Relaxed structures: NaAlW2O8

In NaAlW2O8, every Al atom was replaced by Sc or Ga. Each began in the structure of NaAlW2O8, and the atoms and the lattice relaxed within its symmetry.

NaAlW2O8 (P-3m1), relaxed in LDA (Quantum ESPRESSO):
{"group": "P-3m1", "cell": {"a": 5.526, "c": 6.065}, "sites": [["Al", "1b", 0, 0, 0.5], ["Na", "1a", 0, 0, 0], ["O", "2d", "1/3", "2/3", 0.9374], ["O", "6i", 0.1557, 0.3114, 0.3157], ["W", "2d", "1/3", "2/3", 0.225]]}

NaAlW2O8 (P-3m1), relaxed in MS0 (VASP):
{"group": "P-3m1", "cell": {"a": 5.577, "c": 6.269}, "sites": [["Al", "1b", 0, 0, 0.5], ["Na", "1a", 0, 0, 0], ["O", "2d", "1/3", "2/3", 0.9545], ["O", "6i", 0.1563, 0.3127, 0.3208], ["W", "2d", "1/3", "2/3", 0.2334]]}

NaScW2O8 (P-3m1), relaxed in PBEsol (VASP):
{"group": "P-3m1", "cell": {"a": 5.8, "c": 6.467}, "sites": [["Na", "1a", 0, 0, 0], ["O", "2d", "1/3", "2/3", 0.945], ["O", "6i", 0.1627, 0.3254, 0.3012], ["Sc", "1b", 0, 0, 0.5], ["W", "2d", "1/3", "2/3", 0.2152]]}

NaScW2O8 (P-3m1), relaxed in r2SCAN (VASP):
{"group": "P-3m1", "cell": {"a": 5.811, "c": 6.407}, "sites": [["Na", "1a", 0, 0, 0], ["O", "2d", "1/3", "2/3", 0.9394], ["O", "6i", 0.163, 0.3261, 0.2981], ["Sc", "1b", 0, 0, 0.5], ["W", "2d", "1/3", "2/3", 0.2116]]}

NaScW2O8 (P-3m1), relaxed in LDA (Quantum ESPRESSO):
{"group": "P-3m1", "cell": {"a": 5.733, "c": 6.225}, "sites": [["Na", "1a", 0, 0, 0], ["O", "2d", "1/3", "2/3", 0.9265], ["O", "6i", 0.1617, 0.3234, 0.2948], ["Sc", "1b", 0, 0, 0.5], ["W", "2d", "1/3", "2/3", 0.2059]]}

NaScW2O8 (P-3m1), relaxed in MS0 (VASP):
{"group": "P-3m1", "cell": {"a": 5.817, "c": 6.449}, "sites": [["Na", "1a", 0, 0, 0], ["O", "2d", "1/3", "2/3", 0.9423], ["O", "6i", 0.1633, 0.3266, 0.2987], ["Sc", "1b", 0, 0, 0.5], ["W", "2d", "1/3", "2/3", 0.2128]]}

NaGaW2O8 (P-3m1), relaxed in PBEsol (VASP):
{"group": "P-3m1", "cell": {"a": 5.662, "c": 6.334}, "sites": [["Ga", "1b", 0, 0, 0.5], ["Na", "1a", 0, 0, 0], ["O", "2d", "1/3", "2/3", 0.9518], ["O", "6i", 0.1584, 0.3168, 0.3133], ["W", "2d", "1/3", "2/3", 0.2279]]}

NaGaW2O8 (P-3m1), relaxed in r2SCAN (VASP):
{"group": "P-3m1", "cell": {"a": 5.662, "c": 6.266}, "sites": [["Ga", "1b", 0, 0, 0.5], ["Na", "1a", 0, 0, 0], ["O", "2d", "1/3", "2/3", 0.9467], ["O", "6i", 0.1585, 0.317, 0.3116], ["W", "2d", "1/3", "2/3", 0.2254]]}

NaGaW2O8 (P-3m1), relaxed in LDA (Quantum ESPRESSO):
{"group": "P-3m1", "cell": {"a": 5.608, "c": 6.094}, "sites": [["Ga", "1b", 0, 0, 0.5], ["Na", "1a", 0, 0, 0], ["O", "2d", "1/3", "2/3", 0.9335], ["O", "6i", 0.1577, 0.3155, 0.3077], ["W", "2d", "1/3", "2/3", 0.2192]]}

NaGaW2O8 (P-3m1), relaxed in MS0 (VASP):
{"group": "P-3m1", "cell": {"a": 5.667, "c": 6.276}, "sites": [["Ga", "1b", 0, 0, 0.5], ["Na", "1a", 0, 0, 0], ["O", "2d", "1/3", "2/3", 0.9488], ["O", "6i", 0.1586, 0.3172, 0.3121], ["W", "2d", "1/3", "2/3", 0.2269]]}

NaScW2O8 (P-3m1), held on the lattice of NaAlW2O8, relaxed in HSE06 (VASP):
{"group": "P-3m1", "cell": {"a": 5.57, "c": 6.378}, "sites": [["Na", "1a", 0, 0, 0], ["O", "2d", "1/3", "2/3", 0.9254], ["O", "6i", 0.1604, 0.3207, 0.2912], ["Sc", "1b", 0, 0, 0.5], ["W", "2d", "1/3", "2/3", 0.1982]]}

NaScW2O8 (P-3m1), held on the lattice of NaAlW2O8, relaxed in PBEsol (VASP):
{"group": "P-3m1", "cell": {"a": 5.577, "c": 6.292}, "sites": [["Na", "1a", 0, 0, 0], ["O", "2d", "1/3", "2/3", 0.9152], ["O", "6i", 0.1596, 0.3191, 0.2893], ["Sc", "1b", 0, 0, 0.5], ["W", "2d", "1/3", "2/3", 0.1942]]}

NaScW2O8 (P-3m1), held on the lattice of NaAlW2O8, relaxed in r2SCAN (VASP):
{"group": "P-3m1", "cell": {"a": 5.573, "c": 6.223}, "sites": [["Na", "1a", 0, 0, 0], ["O", "2d", "1/3", "2/3", 0.9093], ["O", "6i", 0.1597, 0.3194, 0.2862], ["Sc", "1b", 0, 0, 0.5], ["W", "2d", "1/3", "2/3", 0.1907]]}

NaScW2O8 (P-3m1), held on the lattice of NaAlW2O8, relaxed in LDA (Quantum ESPRESSO):
{"group": "P-3m1", "cell": {"a": 5.527, "c": 6.065}, "sites": [["Na", "1a", 0, 0, 0], ["O", "2d", "1/3", "2/3", 0.8989], ["O", "6i", 0.1589, 0.3178, 0.2844], ["Sc", "1b", 0, 0, 0.5], ["W", "2d", "1/3", "2/3", 0.1867]]}

NaScW2O8 (P-3m1), held on the lattice of NaAlW2O8, relaxed in MS0 (VASP):
{"group": "P-3m1", "cell": {"a": 5.577, "c": 6.268}, "sites": [["Na", "1a", 0, 0, 0], ["O", "2d", "1/3", "2/3", 0.9122], ["O", "6i", 0.1599, 0.3198, 0.2864], ["Sc", "1b", 0, 0, 0.5], ["W", "2d", "1/3", "2/3", 0.1915]]}
